Relaxed structures: TiTaSiGe

Biaxial strain was applied to TiTaSiGe in the (001) plane. Positive strain is tensile. Indices refer to the conventional cell of the ordered crystal (Pmmm). The atoms and the rest of the lattice relaxed, so that the only stress is the imposed one.

TiTaSiGe (Pmmm), unstable to distortion according to a learned potential, relaxed in r2SCAN (VASP):
{"group": "Pmmm", "cell": {"a": 3.599, "b": 4.647, "c": 7.518}, "sites": [["Ge", "2t", 0.5, 0.5, 0.2444], ["Si", "2q", 0, 0, 0.2548], ["Ta", "1b", 0.5, 0, 0], ["Ta", "1g", 0, 0.5, 0.5], ["Ti", "1d", 0.5, 0, 0.5], ["Ti", "1e", 0, 0.5, 0]]}

TiTaSiGe (Pmmm), unstable to distortion according to a learned potential, relaxed in rev-vdW-DF2 (CP2K):
{"group": "Pmmm", "cell": {"a": 3.615, "b": 4.673, "c": 7.539}, "sites": [["Ge", "2t", 0.5, 0.5, 0.2441], ["Si", "2q", 0, 0, 0.2552], ["Ta", "1b", 0.5, 0, 0], ["Ta", "1g", 0, 0.5, 0.5], ["Ti", "1d", 0.5, 0, 0.5], ["Ti", "1e", 0, 0.5, 0]]}

TiTaSiGe (Pmmm), -2% biaxial strain in the (001) plane, relaxed in r2SCAN (VASP):
{"group": "Pmmm", "cell": {"a": 3.527, "b": 4.554, "c": 7.665}, "sites": [["Ge", "2t", 0.5, 0.5, 0.2448], ["Si", "2q", 0, 0, 0.2544], ["Ta", "1b", 0.5, 0, 0], ["Ta", "1g", 0, 0.5, 0.5], ["Ti", "1d", 0.5, 0, 0.5], ["Ti", "1e", 0, 0.5, 0]]}

TiTaSiGe (Pmmm), -2% biaxial strain in the (001) plane, relaxed in PBEsol (VASP):
{"group": "Pmmm", "cell": {"a": 3.5, "b": 4.501, "c": 7.678}, "sites": [["Ge", "2t", 0.5, 0.5, 0.2446], ["Si", "2q", 0, 0, 0.2547], ["Ta", "1b", 0.5, 0, 0], ["Ta", "1g", 0, 0.5, 0.5], ["Ti", "1d", 0.5, 0, 0.5], ["Ti", "1e", 0, 0.5, 0]]}

TiTaSiGe (Pmmm), -2% biaxial strain in the (001) plane, relaxed in rev-vdW-DF2 (CP2K):
{"group": "Pmmm", "cell": {"a": 3.543, "b": 4.579, "c": 7.689}, "sites": [["Ge", "2t", 0.5, 0.5, 0.2444], ["Si", "2q", 0, 0, 0.2549], ["Ta", "1b", 0.5, 0, 0], ["Ta", "1g", 0, 0.5, 0.5], ["Ti", "1d", 0.5, 0, 0.5], ["Ti", "1e", 0, 0.5, 0]]}

TiTaSiGe (Pmmm), -1% biaxial strain in the (001) plane, relaxed in r2SCAN (VASP):
{"group": "Pmmm", "cell": {"a": 3.563, "b": 4.601, "c": 7.59}, "sites": [["Ge", "2t", 0.5, 0.5, 0.2446], ["Si", "2q", 0, 0, 0.2546], ["Ta", "1b", 0.5, 0, 0], ["Ta", "1g", 0, 0.5, 0.5], ["Ti", "1d", 0.5, 0, 0.5], ["Ti", "1e", 0, 0.5, 0]]}

TiTaSiGe (Pmmm), -1% biaxial strain in the (001) plane, relaxed in PBEsol (VASP):
{"group": "Pmmm", "cell": {"a": 3.536, "b": 4.547, "c": 7.593}, "sites": [["Ge", "2t", 0.5, 0.5, 0.2444], ["Si", "2q", 0, 0, 0.2549], ["Ta", "1b", 0.5, 0, 0], ["Ta", "1g", 0, 0.5, 0.5], ["Ti", "1d", 0.5, 0, 0.5], ["Ti", "1e", 0, 0.5, 0]]}

TiTaSiGe (Pmmm), -1% biaxial strain in the (001) plane, relaxed in rev-vdW-DF2 (CP2K):
{"group": "Pmmm", "cell": {"a": 3.579, "b": 4.626, "c": 7.612}, "sites": [["Ge", "2t", 0.5, 0.5, 0.2442], ["Si", "2q", 0, 0, 0.2551], ["Ta", "1b", 0.5, 0, 0], ["Ta", "1g", 0, 0.5, 0.5], ["Ti", "1d", 0.5, 0, 0.5], ["Ti", "1e", 0, 0.5, 0]]}

TiTaSiGe (Pmmm), +1% biaxial strain in the (001) plane, relaxed in r2SCAN (VASP):
{"group": "Pmmm", "cell": {"a": 3.635, "b": 4.694, "c": 7.449}, "sites": [["Ge", "2t", 0.5, 0.5, 0.2442], ["Si", "2q", 0, 0, 0.2549], ["Ta", "1b", 0.5, 0, 0], ["Ta", "1g", 0, 0.5, 0.5], ["Ti", "1d", 0.5, 0, 0.5], ["Ti", "1e", 0, 0.5, 0]]}

TiTaSiGe (Pmmm), +1% biaxial strain in the (001) plane, relaxed in PBEsol (VASP):
{"group": "Pmmm", "cell": {"a": 3.607, "b": 4.639, "c": 7.446}, "sites": [["Ge", "2t", 0.5, 0.5, 0.244], ["Si", "2q", 0, 0, 0.2553], ["Ta", "1b", 0.5, 0, 0], ["Ta", "1g", 0, 0.5, 0.5], ["Ti", "1d", 0.5, 0, 0.5], ["Ti", "1e", 0, 0.5, 0]]}

TiTaSiGe (Pmmm), +1% biaxial strain in the (001) plane, relaxed in rev-vdW-DF2 (CP2K):
{"group": "Pmmm", "cell": {"a": 3.651, "b": 4.72, "c": 7.469}, "sites": [["Ge", "2t", 0.5, 0.5, 0.244], ["Si", "2q", 0, 0, 0.2554], ["Ta", "1b", 0.5, 0, 0], ["Ta", "1g", 0, 0.5, 0.5], ["Ti", "1d", 0.5, 0, 0.5], ["Ti", "1e", 0, 0.5, 0]]}

TiTaSiGe (Pmmm), +2% biaxial strain in the (001) plane, relaxed in r2SCAN (VASP):
{"group": "Pmmm", "cell": {"a": 3.671, "b": 4.74, "c": 7.383}, "sites": [["Ge", "2t", 0.5, 0.5, 0.2442], ["Si", "2q", 0, 0, 0.255], ["Ta", "1b", 0.5, 0, 0], ["Ta", "1g", 0, 0.5, 0.5], ["Ti", "1d", 0.5, 0, 0.5], ["Ti", "1e", 0, 0.5, 0]]}

TiTaSiGe (Pmmm), +2% biaxial strain in the (001) plane, relaxed in PBEsol (VASP):
{"group": "Pmmm", "cell": {"a": 3.643, "b": 4.685, "c": 7.377}, "sites": [["Ge", "2t", 0.5, 0.5, 0.2439], ["Si", "2q", 0, 0, 0.2555], ["Ta", "1b", 0.5, 0, 0], ["Ta", "1g", 0, 0.5, 0.5], ["Ti", "1d", 0.5, 0, 0.5], ["Ti", "1e", 0, 0.5, 0]]}

TiTaSiGe (Pmmm), +2% biaxial strain in the (001) plane, relaxed in rev-vdW-DF2 (CP2K):
{"group": "Pmmm", "cell": {"a": 3.687, "b": 4.766, "c": 7.401}, "sites": [["Ge", "2t", 0.5, 0.5, 0.2439], ["Si", "2q", 0, 0, 0.2555], ["Ta", "1b", 0.5, 0, 0], ["Ta", "1g", 0, 0.5, 0.5], ["Ti", "1d", 0.5, 0, 0.5], ["Ti", "1e", 0, 0.5, 0]]}

TiTaSiGe (Pmmm), +2% biaxial strain in the (001) plane, other dimensions held, relaxed in r2SCAN (VASP):
{"group": "Pmmm", "cell": {"a": 3.671, "b": 4.74, "c": 7.518}, "sites": [["Ge", "2t", 0.5, 0.5, 0.2445], ["Si", "2q", 0, 0, 0.2546], ["Ta", "1b", 0.5, 0, 0], ["Ta", "1g", 0, 0.5, 0.5], ["Ti", "1d", 0.5, 0, 0.5], ["Ti", "1e", 0, 0.5, 0]]}

TiTaSiGe (Pmmm), +2% biaxial strain in the (001) plane, other dimensions held, relaxed in PBEsol (VASP):
{"group": "Pmmm", "cell": {"a": 3.643, "b": 4.685, "c": 7.519}, "sites": [["Ge", "2t", 0.5, 0.5, 0.2443], ["Si", "2q", 0, 0, 0.255], ["Ta", "1b", 0.5, 0, 0], ["Ta", "1g", 0, 0.5, 0.5], ["Ti", "1d", 0.5, 0, 0.5], ["Ti", "1e", 0, 0.5, 0]]}

TiTaSiGe (Pmmm), +2% biaxial strain in the (001) plane, other dimensions held, relaxed in rev-vdW-DF2 (CP2K):
{"group": "Pmmm", "cell": {"a": 3.687, "b": 4.766, "c": 7.539}, "sites": [["Ge", "2t", 0.5, 0.5, 0.2443], ["Si", "2q", 0, 0, 0.2551], ["Ta", "1b", 0.5, 0, 0], ["Ta", "1g", 0, 0.5, 0.5], ["Ti", "1d", 0.5, 0, 0.5], ["Ti", "1e", 0, 0.5, 0]]}
